Monoclinic HfTi5N5 from first principles

The starting structure is a calculated one from the Alexandria database (agm003672631).

Method
We optimised the atoms and lattice with plane-wave r2SCAN in our DFT code, keeping the symmetry. For comparison we relaxed it with PBEsol (our DFT code), the hybrid HISS+SOC (our DFT code) and the machine-learned potential SevenNet-l3i5.

Computing times, on virtual CPUs of a shared AMD EPYC server
Method | k-points | One run
r2SCAN (our DFT code) | 8×8×5 | 86 s on 1 CPU
r2SCAN (VASP) | 8×8×5 | not given
PBEsol (our DFT code) | 8×8×5 | 49 s on 1 CPU
OFR2 (VASP) | 8×8×5 | not given
r2SCAN+SOC (our DFT code) | 8×8×5 | 71 s on 4 CPUs
HISS+SOC (our DFT code) | 8×8×5 | 5.2 min on 16 CPUs
HSE06 (our DFT code) | 8×8×5 | 82 s on 8 CPUs
SevenNet-l3i5 | n/a | under 1 s on 1 CPU
PBEsol+DMFT (w2dynamics) | 8×8×6 | not given
One run is the wall time to compute the 11-atom cell from scratch, at fixed geometry with those k-points, plus any analysis of its bands, orbitals and charges, which differs between methods. DMFT's k-points and times are for primitive cells, which can have fewer atoms, and one run covers its bands and all the iterations of its loop.

HISS+SOC tends to make a metal's bands too wide and its moments too large, so a GGA is often nearer to measurement. HISS is a doubly range-separated hybrid on PBE, with exact exchange only at middle range. The density of states is a broadened average over interpolated bands, and can be 20% or more from the value at the Fermi level itself.

Structure
data_HfTi5N5
_symmetry_space_group_name_H-M 'C2/m'
_symmetry_Int_Tables_number 12
_cell_length_a 9.59
_cell_length_b 4.315
_cell_length_c 6.042
_cell_angle_alpha 90
_cell_angle_beta 108.58
_cell_angle_gamma 90
loop_
_atom_site_label
_atom_site_fract_x
_atom_site_fract_y
_atom_site_fract_z
N1 0 0.5 0
N2 0.1683 0 0.8296
N3 0.1685 0 0.3399
Ti1 0 0 0.5
Ti2 0.3232 0 0.6663
Ti3 0.3275 0 0.1603
Hf1 0 0 0

Stability
At 0 K, PBEsol finds no imaginary vibration at the zone centre.

Properties
Method | Formation energy (eV/atom) | Bulk modulus (GPa) | Density of states within 0.4 eV of E_F (states/eV per atom) | Shear modulus (GPa)
r2SCAN | −1.813 | n/a | 0.46 | n/a
PBEsol | −1.802 | 251 | 0.46 | 148
HISS+SOC | n/a | n/a | 0.31 | n/a
SevenNet-l3i5 | −1.668 | 236 | n/a | 120